Crystal record: Zr3PdNi3Bi4 (Pm)

This crystal was built from Zr3PdNi3As4 (Pm) by replacing As by Bi.

We optimised the atoms and lattice with plane-wave r2SCAN in VASP, keeping the symmetry. We then ran the hybrid HSE06 (VASP) on the result. For comparison we relaxed it with PBEsol (VASP) and the machine-learned potential PET-OMat-S.

Computing times, on virtual CPUs of a shared Intel Xeon server
Method | k-points | One run
r2SCAN (VASP) | 5×8×5 | not given
r2SCAN (GPAW) | 5×8×5 | 12 min on 8 CPUs
PBEsol (VASP) | 5×8×5 | not given
SCAN (VASP) | 5×8×5 | not given
HSE06 (VASP) | 6×8×6 | not given
PET-OMat-S | n/a | under 1 s on 1 CPU
PBEsol+DMFT (w2dynamics) | 8×6×4 | not given
One run is the wall time to compute the 11-atom cell from scratch, at fixed geometry with those k-points, plus any analysis of its bands, orbitals and charges, which differs between methods. HSE06 (VASP) takes its exact exchange from every second k-point along each axis. DMFT's k-points and times are for primitive cells, which can have fewer atoms, and one run covers its bands and all the iterations of its loop.

An atom moved by 0.8 Å as the cell relaxed, so its bonds may not be those that it was built with. The properties listed below are for a state with no moment on Ni. HSE06 tends to make a metal's bands too wide and its moments too large, so a GGA is often nearer to measurement. The density of states is a broadened average over interpolated bands, and can be 20% or more from the value at the Fermi level itself.

Property | Method and value
Formation energy (eV/atom) | r2SCAN gives −0.350, PBEsol gives −0.361, PET-OMat-S gives −0.296
Volume per atom (Å³) | r2SCAN gives 20.89, PBEsol gives 20.23, PET-OMat-S gives 21.46
Bulk modulus (GPa) | PET-OMat-S gives 65
Density of states within 0.4 eV of E_F (states/eV per atom) | r2SCAN gives 0.47, HSE06 gives 0.32, PBEsol gives 0.54

It has no band gap in r2SCAN, and the states at the Fermi level are mainly Zr d and Ni d. It has none in HSE06 either. Dynamical mean-field theory (PBEsol+DMFT in w2dynamics; U = 8.5 eV and J = 0.93 eV on Ni d; U = 5.1 eV and J = 0.7 eV on Pd d) describes the paramagnet at 600 K. Such results depend on U and J. The paramagnet is a Fermi liquid. It has a mass enhancement of 1.1 and no large unscreened d moment.

At 0 K, PET-OMat-S finds no imaginary vibration in a supercell of 22 atoms.

The crystal is monoclinic (Pm). Its primitive cell in POSCAR format:
Zr3PdNi3Bi4
1.0
7.0567 0 0.2201
0 4.306 0
0.0909 0 7.5635
Ni Bi Zr Pd
3 4 3 1
Direct
0.5832 0 0.758
0.191 0 0.4015
0.3855 0.5 0.8883
0.7862 0 0.4501
0.2082 0 0.7413
0.7644 0.5 0.8627
0.2051 0.5 0.2163
0.9592 0 0.0709
0.4935 0 0.0998
0.4554 0.5 0.5368
0.7065 0.5 0.2346